Computed properties of Ag2HSeI (P21/m)

This crystal was built from K2HSBr (P21/m) by replacing Br by I, then replacing S by Se, then replacing K by Ag.

How was it computed?
Structure relaxed by r2SCAN in our DFT code. Also run on that structure: the hybrid HSE06 (our DFT code). Relaxed separately: PBEsol (our DFT code).

Computing times, on virtual CPUs of a shared AMD EPYC server
Method | k-points | One run
r2SCAN (our DFT code) | 4×5×3 | 62 s on 1 CPU
PBEsol (our DFT code) | 4×5×3 | 32 s on 1 CPU
r2SCAN+D3(BJ) (VASP) | 4×5×3 | not given
TASK (VASP) | 4×5×3 | not given
HSE06 (our DFT code) | 2×3×2 | 54 s on 1 CPU
HISS (our DFT code) | 2×3×2 | 67 s on 1 CPU
One run is the wall time to compute the 10-atom cell from scratch, at fixed geometry with those k-points, plus any analysis of its bands, orbitals and charges, which differs between methods.

An atom moved by 2.9 Å as the cell relaxed, so its bonds may not be those that it was built with. The cell's proportions changed by 37% as it relaxed. Spin-orbit coupling is left out of the properties listed below, though the crystal holds I. The formation energy's elemental references include the I2 molecule.

What does the calculation predict?
Band gap (eV): r2SCAN gives 0.95, HSE06 gives 1.59, PBEsol gives 0.36
Formation energy (eV/atom): r2SCAN gives −0.212, PBEsol gives −0.148
Volume per atom (Å³): r2SCAN gives 25.06, PBEsol gives 23.43
Bulk modulus (GPa): PBEsol gives 19
Harmonic-mean electron mass (m_e): r2SCAN gives 0.232, PBEsol gives 0.166

In r2SCAN the gap is direct; the valence edge is mainly Se p and Ag d. The hybrid HISS in our DFT code disagrees on the band gap, giving 2.00 eV. The machine-learned potential PET-OMAD-S+D3(BJ) has no result, as it relaxes the crystal to another structure.

What is known of its stability?
At 0 K, r2SCAN finds a vibration that is very soft or unstable, though PBEsol finds no imaginary vibration at the zone centre.

Where are the atoms?
Monoclinic, P21/m (No. 11), with a = 7.369 Å, b = 4.602 Å, c = 7.429 Å, β = 96.0°
H 2e (0.596, 1/4, 0.455)
Se 2e (0.254, 3/4, 0.397)
Ag 2e (0.401, 3/4, 0.080), 2e (0.121, 1/4, 0.502)
I 2e (0.214, 1/4, 0.903)